NaFeCrF6 (P1)

The starting structure is that of NaMnFeF6 (P321), with Mn replaced by Cr.

VASP relaxed the atoms and the lattice in PBE+U, with PBE PAW potentials (F, Na_pv, Cr_pv, Fe_pv), a 520 eV cutoff, Gaussian smearing of 0.05 eV, U = 3.7 eV on Cr d, U = 5.3 eV on Fe d and 3×3×5 k-points along the computed cell's own vectors. r2SCAN was run once at that geometry, with no U, from the same starting spins. Its potential for Cr has the 3p shell in the core. The spins are collinear and spin–orbit coupling is left out, so no moment has an orbital part. An atom's moment is the part within a sphere round it, so the atoms' moments needn't add up to the cell's. In a test, such moments on V to Ni lay typically 0.2 to 0.4 μB from measured ordered moments. In a test, a search of spin orders like the one below ended with antiparallel spins for three in four known antiferromagnets, and with parallel ones for seven in eight ferromagnets.

Computing times, on virtual CPUs of a shared Intel Xeon server
Method | k-points | Work | Runs | Total CPU time
PBE+U (VASP) | 3×3×5 | 1 cell of 27 atoms, relaxed | 13 | 34 h
r2SCAN (VASP) | 3×3×5 | 1 cell of 27 atoms, fixed geometry | 1 | 22 h
A total includes any relaxation, mostly from another method's geometry, and further runs for band edges, spin states, other properties or references, whose cells and meshes can differ.

The relaxed crystal lies within 0.1 Å of the higher symmetry P321. In a test of crystals so near a higher symmetry, about one in twenty had stopped over 1 meV per atom short of its minimum. The PBE+U formation energy is against the pure elements, each relaxed by the same method but with no U on Cr or Fe. It includes the fitted corrections of Wang et al. (2021) that the Materials Project uses: −0.462 eV for each F, −1.999 eV for each Cr and −2.256 eV for each Fe. In a test on known compounds, such values lay typically 0.05 eV per atom from measured enthalpies, and over 0.18 in one case of ten. It doesn't show whether the crystal is stable against other compounds.

Property | Method and value
Net spin moment of the 27-atom cell | PBE+U gives 13.00 μB, r2SCAN gives 13.00 μB
Formation energy | PBE+U gives −2.917 eV/atom
Volume | PBE+U gives 13.22 Å³ per atom

In PBE+U the state given has antiparallel spins that don't cancel, and a gap at the computed k-points. Its spins started with sizes of 4 μB on Cr and 5 μB on Fe. The crystal was first relaxed from a start with parallel spins, and two other patterns of signs were then tried at that geometry. The lower lay 4 meV per atom of Cr or Fe below the first state, so it was relaxed in its turn and was taken further. The first had parallel spins, with a net moment of 21.00 μB for this cell. So small a difference leaves the true order open. While the symmetry was kept, the lowest of these states had partly filled d levels and no gap. So it was relaxed again with no symmetry, which lets the d orbitals fill otherwise. That lowered it by 42 meV per atom, and gave the structure and values here. The orders weren't compared again. Any distortions of under 0.02 Å were then averaged out. The crystal started in the space group P321 and ended in P1. That change may belong to this one state at 0 K, and need not be seen in a sample.

The crystal is triclinic (P1). Its 27-atom cell in fractional coordinates:
a, b, c = 9.193, 9.163, 4.888 Å; α, β, γ = 90.01°, 89.85°, 119.92°
F 0.1058 0.5159 0.2782
F 0.4821 0.5885 0.2777
F 0.5192 0.1075 0.7165
F 0.4089 0.8886 0.2807
F 0.5902 0.481 0.7173
F 0.8932 0.4089 0.7216
F 0.0954 0.2122 0.2492
F 0.783 0.8824 0.2517
F 0.2169 0.0995 0.7445
F 0.1184 0.9056 0.2521
F 0.8808 0.7878 0.7464
F 0.9031 0.116 0.7472
F 0.4349 0.2095 0.2898
F 0.7873 0.2218 0.2973
F 0.2117 0.4346 0.6994
F 0.7775 0.5664 0.2956
F 0.2223 0.7901 0.7052
F 0.564 0.7755 0.7045
Na 0.642 0.9994 0.9993
Na 0.9998 0.6415 0.999
Na 0.3576 0.3571 0.9979
Cr 0.3114 0.0006 0.4992
Cr 0.999 0.309 0.4988
Cr 0.688 0.6896 0.4977
Fe 0.3321 0.6653 0.4934
Fe 0.6672 0.3335 0.5042
Fe 0.0001 0.9984 0.9984

Spin moments in μB, in the same order of atoms:
PBE+U: 0.02 0.02 0.02 0.02 0.02 0.01 −0.01 −0.01 −0.01 −0.01 −0.01 −0.01 0.02 0.02 0.02 0.02 0.02 0.02 0.00 0.00 0.00 2.91 2.92 2.91 3.79 3.79 −3.79
r2SCAN: 0.03 0.03 0.04 0.04 0.04 0.03 −0.02 −0.01 −0.01 −0.02 −0.02 −0.02 0.04 0.04 0.04 0.04 0.04 0.04 0.00 0.00 0.00 2.88 2.89 2.88 3.71 3.71 −3.74